Relaxed structures: Cu2SnS2Se

In Cu2SnS2Se, every Cu atom was replaced by Li or Au. Each began in the structure of Cu2SnS2Se, and the atoms and the lattice relaxed within its symmetry.

Cu2SnS2Se (Cmc21), relaxed in PBEsol (GPAW):
{"group": "Cmc2_1", "cell": {"a": 11.565, "b": 6.685, "c": 6.411}, "sites": [["Cu", "8b", 0.1795, 0.1553, 0.4996], ["S", "8b", 0.1791, 0.1548, 0.145], ["Se", "4a", 0, 0.306, 0.623], ["Sn", "4a", 0, 0.3101, 0.0338]]}

Cu2SnS2Se (Cmc21), relaxed in PBEsol+U (VASP):
{"group": "Cmc2_1", "cell": {"a": 11.549, "b": 6.672, "c": 6.403}, "sites": [["Cu", "8b", 0.1801, 0.1559, 0.4996], ["S", "8b", 0.178, 0.155, 0.1446], ["Se", "4a", 0, 0.3083, 0.6238], ["Sn", "4a", 0, 0.3093, 0.0338]]}

Cu2SnS2Se (Cmc21), relaxed in BEEF-vdW (VASP):
{"group": "Cmc2_1", "cell": {"a": 11.873, "b": 6.861, "c": 6.577}, "sites": [["Cu", "8b", 0.1821, 0.1529, 0.4996], ["S", "8b", 0.1764, 0.1573, 0.1437], ["Se", "4a", 0, 0.3091, 0.6261], ["Sn", "4a", 0, 0.3116, 0.0332]]}

Cu2SnS2Se (Cmc21), relaxed in LDA (SIESTA):
{"group": "Cmc2_1", "cell": {"a": 11.509, "b": 6.641, "c": 6.387}, "sites": [["Cu", "8b", 0.1815, 0.1553, 0.5013], ["S", "8b", 0.1812, 0.1516, 0.8533], ["Se", "4a", 0, 0.3061, 0.379], ["Sn", "4a", 0, 0.3047, 0.9658]]}

Li2SnS2Se (Cmc21), relaxed in BEEF-vdW (VASP):
{"group": "Cmc2_1", "cell": {"a": 12.215, "b": 7.046, "c": 6.659}, "sites": [["Li", "8b", 0.1806, 0.1483, 0.4979], ["S", "8b", 0.1669, 0.1708, 0.8628], ["Se", "4a", 0, 0.3229, 0.3655], ["Sn", "4a", 0, 0.316, 0.9671]]}

Li2SnS2Se (Cmc21), relaxed in r2SCAN (VASP):
{"group": "Cmc2_1", "cell": {"a": 12.132, "b": 7.008, "c": 6.589}, "sites": [["Li", "8b", 0.1785, 0.149, 0.5016], ["S", "8b", 0.1659, 0.1726, 0.1358], ["Se", "4a", 0, 0.3259, 0.6376], ["Sn", "4a", 0, 0.3179, 0.0337]]}

Au2SnS2Se (Cmc21), relaxed in PBEsol (GPAW) (doubtful):
{"group": "Cmc2_1", "cell": {"a": 11.603, "b": 7.99, "c": 6.642}, "sites": [["Au", "8b", 0.1509, 0.0073, 0.4208], ["S", "8b", 0.1765, 0.1979, 0.1636], ["Se", "4a", 0, 0.3455, 0.6949], ["Sn", "4a", 0, 0.3502, 0.0823]]}

Au2SnS2Se (Cmc21), relaxed in PBEsol+U (VASP):
{"group": "Cmc2_1", "cell": {"a": 11.656, "b": 7.972, "c": 6.632}, "sites": [["Au", "8b", 0.1526, 0.0067, 0.4196], ["S", "8b", 0.1764, 0.1951, 0.1632], ["Se", "4a", 0, 0.3461, 0.696], ["Sn", "4a", 0, 0.3482, 0.0843]]}

Au2SnS2Se (Cmc21), relaxed in BEEF-vdW (VASP) (doubtful: it relaxed to a cell whose proportions differ from the given one's by over 8%):
{"group": "Cmc2_1", "cell": {"a": 13.001, "b": 8.172, "c": 6.909}, "sites": [["Au", "8b", 0.1443, 0.0052, 0.4119], ["S", "8b", 0.1616, 0.1902, 0.1575], ["Se", "4a", 0, 0.3591, 0.7143], ["Sn", "4a", 0, 0.3424, 0.0929]]}

Au2SnS2Se (Cmc21), relaxed in LDA (SIESTA):
{"group": "Cmc2_1", "cell": {"a": 10.885, "b": 7.858, "c": 6.51}, "sites": [["Au", "8b", 0.1527, 0.0119, 0.4308], ["S", "8b", 0.1878, 0.2047, 0.1681], ["Se", "4a", 0, 0.3285, 0.6755], ["Sn", "4a", 0, 0.3557, 0.0728]]}
